Relaxed structures: Mo2N

Biaxial strain was applied to Mo2N in the (0001) plane. Positive strain is tensile. The atoms and the rest of the lattice relaxed, so that the only stress is the imposed one.

Mo2N (R-3m), -0.75% biaxial strain in the (0001) plane, relaxed in PBE (VASP):
{"group": "R-3m", "cell": {"a": 2.879, "c": 15.042}, "sites": [["Mo", "6c", 0, 0, 0.243], ["N", "3a", 0, 0, 0]]}

Mo2N (R-3m), -1.5% biaxial strain in the (0001) plane, relaxed in PBE (VASP):
{"group": "R-3m", "cell": {"a": 2.857, "c": 15.138}, "sites": [["Mo", "6c", 0, 0, 0.243], ["N", "3a", 0, 0, 0]]}

Mo2N (R-3m), -2.25% biaxial strain in the (0001) plane, relaxed in PBE (VASP):
{"group": "R-3m", "cell": {"a": 2.835, "c": 15.236}, "sites": [["Mo", "6c", 0, 0, 0.2429], ["N", "3a", 0, 0, 0]]}

Mo2N (R-3m), -2.25% biaxial strain in the (0001) plane, other dimensions held, relaxed in PBE (VASP):
{"group": "R-3m", "cell": {"a": 2.835, "c": 14.946}, "sites": [["Mo", "6c", 0, 0, 0.2427], ["N", "3a", 0, 0, 0]]}
